Relaxed structures: Sc2Ga3AlN6

Films of Sc2Ga3AlN6 with (010) faces were cut to different thicknesses. Each has the bulk's composition, and bare surfaces. Indices refer to the conventional cell of the ordered crystal (Cmmm). The in-plane lattice was held at the bulk's, and all atoms relaxed.

The (010) surface of Sc2Ga3AlN6 (Cmmm), 6.4 Å film, relaxed in HSE06 (VASP):
12
Lattice="4.3189 0 0 0 4.3308 0 0 0 17.2227" pbc="T T F"
N 2.159 0 6.502
Sc 2.159 2.165 6.496
Ga 0 0 6.616
N 0 2.165 6.613
N 0 0 8.611
Ga 2.159 0 8.611
Al 0 2.165 8.611
N 2.159 2.165 8.611
Ga 0 0 10.607
N 0 2.165 10.609
N 2.159 0 10.721
Sc 2.159 2.165 10.727

The (010) surface of Sc2Ga3AlN6 (Cmmm), 6.4 Å film, relaxed in PBEsol (VASP):
12
Lattice="4.3218 0 0 0 4.332 0 0 0 17.2227" pbc="T T F"
N 2.161 0 6.504
Sc 2.161 2.166 6.498
Ga 0 0 6.6
N 0 2.166 6.618
N 0 0 8.611
Ga 2.161 0 8.611
Al 0 2.166 8.611
N 2.161 2.166 8.611
Ga 0 0 10.622
N 0 2.166 10.605
N 2.161 0 10.719
Sc 2.161 2.166 10.724

The (010) surface of Sc2Ga3AlN6 (Cmmm), 6.4 Å film, relaxed in r2SCAN (VASP):
12
Lattice="4.3314 0 0 0 4.3429 0 0 0 17.2227" pbc="T T F"
N 2.166 0 6.504
Sc 2.166 2.171 6.486
Ga 0 0 6.608
N 0 2.171 6.622
N 0 0 8.611
Ga 2.166 0 8.611
Al 0 2.171 8.611
N 2.166 2.171 8.611
Ga 0 0 10.615
N 0 2.171 10.601
N 2.166 0 10.718
Sc 2.166 2.171 10.737

The (010) surface of Sc2Ga3AlN6 (Cmmm), 12.8 Å film, relaxed in HSE06 (VASP):
24
Lattice="4.3189 0 0 0 4.3308 0 0 0 23.6117" pbc="T T F"
N 2.159 0 6.502
Sc 2.159 2.165 6.478
Ga 0 0 6.647
N 0 2.165 6.629
Ga 2.159 0 8.608
Al 0 2.165 8.62
N 2.159 2.165 8.589
N 0 0 8.656
Ga 0 0 10.733
N 2.159 0 10.686
N 0 2.165 10.69
Sc 2.159 2.165 10.704
N 0 0 12.922
Sc 2.159 0 12.907
Ga 0 2.165 12.879
N 2.159 2.165 12.926
Al 0 0 14.992
N 2.159 0 15.023
N 0 2.165 14.955
Ga 2.159 2.165 15.004
N 0 0 16.983
Ga 0 2.165 16.965
Sc 2.159 0 17.133
N 2.159 2.165 17.109

The (010) surface of Sc2Ga3AlN6 (Cmmm), 12.8 Å film, relaxed in PBEsol (VASP):
24
Lattice="4.3218 0 0 0 4.332 0 0 0 23.6117" pbc="T T F"
N 2.161 0 6.509
Sc 2.161 2.166 6.484
Ga 0 0 6.636
N 0 2.166 6.64
Ga 2.161 0 8.611
Al 0 2.166 8.629
N 2.161 2.166 8.593
N 0 0 8.661
Ga 0 0 10.746
N 2.161 0 10.694
N 0 2.166 10.694
Sc 2.161 2.166 10.709
N 0 0 12.918
Sc 2.161 0 12.902
Ga 0 2.166 12.866
N 2.161 2.166 12.918
Al 0 0 14.983
N 2.161 0 15.019
N 0 2.166 14.95
Ga 2.161 2.166 15.001
N 0 0 16.971
Ga 0 2.166 16.975
Sc 2.161 0 17.128
N 2.161 2.166 17.102

The (010) surface of Sc2Ga3AlN6 (Cmmm), 12.8 Å film, relaxed in r2SCAN (VASP):
24
Lattice="4.3314 0 0 0 4.3429 0 0 0 23.6117" pbc="T T F"
N 2.166 0 6.502
Sc 2.166 2.171 6.463
Ga 0 0 6.635
N 0 2.171 6.636
Ga 2.166 0 8.606
Al 0 2.171 8.619
N 2.166 2.171 8.585
N 0 0 8.654
Ga 0 0 10.738
N 2.166 0 10.684
N 0 2.171 10.689
Sc 2.166 2.171 10.705
N 0 0 12.923
Sc 2.166 0 12.907
Ga 0 2.171 12.874
N 2.166 2.171 12.928
Al 0 0 14.993
N 2.166 0 15.027
N 0 2.171 14.958
Ga 2.166 2.171 15.005
N 0 0 16.976
Ga 0 2.171 16.977
Sc 2.166 0 17.149
N 2.166 2.171 17.11

The (010) surface of Sc2Ga3AlN6 (Cmmm), 19.2 Å film, relaxed in HSE06 (VASP):
36
Lattice="4.3189 0 0 0 4.3308 0 0 0 30.0008" pbc="T T F"
N 2.159 0 6.499
Sc 2.159 2.165 6.476
Ga 0 0 6.644
N 0 2.165 6.628
Ga 2.159 0 8.604
Al 0 2.165 8.618
N 2.159 2.165 8.586
N 0 0 8.654
Ga 0 0 10.731
N 2.159 0 10.68
N 0 2.165 10.69
Sc 2.159 2.165 10.702
N 0 0 12.932
Sc 2.159 0 12.894
Ga 0 2.165 12.9
N 2.159 2.165 12.924
Al 0 0 15
N 2.159 0 15
N 0 2.165 15
Ga 2.159 2.165 15
N 0 0 17.069
Sc 2.159 0 17.107
Ga 0 2.165 17.101
N 2.159 2.165 17.077
Ga 0 0 19.27
N 2.159 0 19.321
N 0 2.165 19.311
Sc 2.159 2.165 19.299
N 0 0 21.346
Ga 2.159 0 21.397
Al 0 2.165 21.382
N 2.159 2.165 21.415
Ga 0 0 23.357
N 0 2.165 23.373
N 2.159 0 23.502
Sc 2.159 2.165 23.524

The (010) surface of Sc2Ga3AlN6 (Cmmm), 19.2 Å film, relaxed in PBEsol (VASP):
36
Lattice="4.3218 0 0 0 4.332 0 0 0 30.0008" pbc="T T F"
N 2.161 0 6.51
Sc 2.161 2.166 6.486
Ga 0 0 6.638
N 0 2.166 6.643
Ga 2.161 0 8.611
Al 0 2.166 8.631
N 2.161 2.166 8.594
N 0 0 8.663
Ga 0 0 10.748
N 2.161 0 10.69
N 0 2.166 10.699
Sc 2.161 2.166 10.71
N 0 0 12.934
Sc 2.161 0 12.892
Ga 0 2.166 12.889
N 2.161 2.166 12.919
Al 0 0 15
N 2.161 0 15
N 0 2.166 15
Ga 2.161 2.166 15
N 0 0 17.067
Sc 2.161 0 17.109
Ga 0 2.166 17.112
N 2.161 2.166 17.082
Ga 0 0 19.253
N 2.161 0 19.31
N 0 2.166 19.302
Sc 2.161 2.166 19.291
N 0 0 21.337
Ga 2.161 0 21.39
Al 0 2.166 21.37
N 2.161 2.166 21.407
Ga 0 0 23.363
N 0 2.166 23.358
N 2.161 0 23.49
Sc 2.161 2.166 23.515

The (010) surface of Sc2Ga3AlN6 (Cmmm), 19.2 Å film, relaxed in r2SCAN (VASP):
36
Lattice="4.3314 0 0 0 4.3429 0 0 0 30.0008" pbc="T T F"
Sc 2.166 2.171 6.443
N 2.166 0 6.48
Ga 0 0 6.614
N 0 2.171 6.617
N 0 0 8.634
Ga 2.166 0 8.582
Al 0 2.171 8.601
N 2.166 2.171 8.565
Ga 0 0 10.716
N 2.166 0 10.663
N 0 2.171 10.671
Sc 2.166 2.171 10.687
N 0 0 12.929
Sc 2.166 0 12.886
Ga 0 2.171 12.887
N 2.166 2.171 12.916
Al 0 0 15
N 2.166 0 15
N 0 2.171 15
Ga 2.166 2.171 15
N 0 0 17.072
Sc 2.166 0 17.115
Ga 0 2.171 17.114
N 2.166 2.171 17.085
Ga 0 0 19.285
N 2.166 0 19.337
N 0 2.171 19.33
Sc 2.166 2.171 19.314
N 0 0 21.367
Ga 2.166 0 21.419
Al 0 2.171 21.4
N 2.166 2.171 21.436
Ga 0 0 23.387
N 0 2.171 23.384
N 2.166 0 23.521
Sc 2.166 2.171 23.558
